Computed properties of Nb2TiVS6O2 (C2/m)

Nb2TiVS6O2 was built from W2TiVO8 (Cmmm; itself made from TiO2 by substitution) by replacing W by Nb, then replacing 75% of the O by S in an ordered pattern.

We optimised the atoms and lattice with plane-wave r2SCAN in our DFT code, keeping the symmetry. We then ran the hybrid HSE06 (our DFT code) on the result. For comparison we relaxed it with PBEsol (our DFT code).

Computing times, on virtual CPUs of a shared AMD EPYC server
Method | k-points | One run
r2SCAN (our DFT code) | 7×7×6 | 2.3 min on 2 CPUs
r2SCAN (VASP) | 7×7×6 | not given
PBEsol (our DFT code) | 7×7×6 | 2.4 min on 1 CPU
MS0 (VASP) | 7×7×6 | not given
HSE06 (our DFT code) | 7×7×6 | 2.5 min on 16 CPUs
One run is the wall time to compute the 12-atom cell from scratch, at fixed geometry with those k-points, plus any analysis of its bands, orbitals and charges, which differs between methods.

r2SCAN tends to overstate a metal's moments. The formation energy's elemental references include the S8 molecule. HSE06 tends to make a metal's bands too wide and its moments too large, so a GGA is often nearer to measurement. The density of states is a broadened average over interpolated bands, and can be 20% or more from the value at the Fermi level itself. Bulk Nb2TiVS6O2 was computed with parallel spins. At its relaxed geometry under PBEsol, the lower of two antiparallel starts ends within 15 meV per magnetic atom, so the true order is left open. That test may not hold for r2SCAN, which finds much larger moments.

The crystal is monoclinic, C2/m (No. 12), with a = 7.595 Å, b = 8.424 Å, c = 6.554 Å, β = 91.3°. Its sites are S 4g (0, 0.297, 0), 4i (0.212, 0, 0.752), 4h (0, 0.292, 1/2); O 4i (0.180, 0, 0.239); Ti 2a (0, 0, 0); V 2c (0, 0, 1/2); Nb 4i (0.431, 0, 0.258).

At 0 K, PBEsol finds almost no stiffness against one strain.

Method | Formation energy (eV/atom) | Spin moment per atom (μB) | Volume per atom (Å³) | Density of states within 0.4 eV of E_F (states/eV per atom)
r2SCAN | −1.507 | 0.19 | 17.47 | 0.26
HSE06 | n/a | 0.19 | n/a | 0.11
PBEsol | −1.336 | 0.14 | 16.70 | 0.44

It has no band gap in r2SCAN, and the states at the Fermi level are mainly Nb d, S p and V d. It has none in HSE06 either. PBEsol+DMFT in the program w2dynamics has no result, as it moved more charge than its fixed density allows.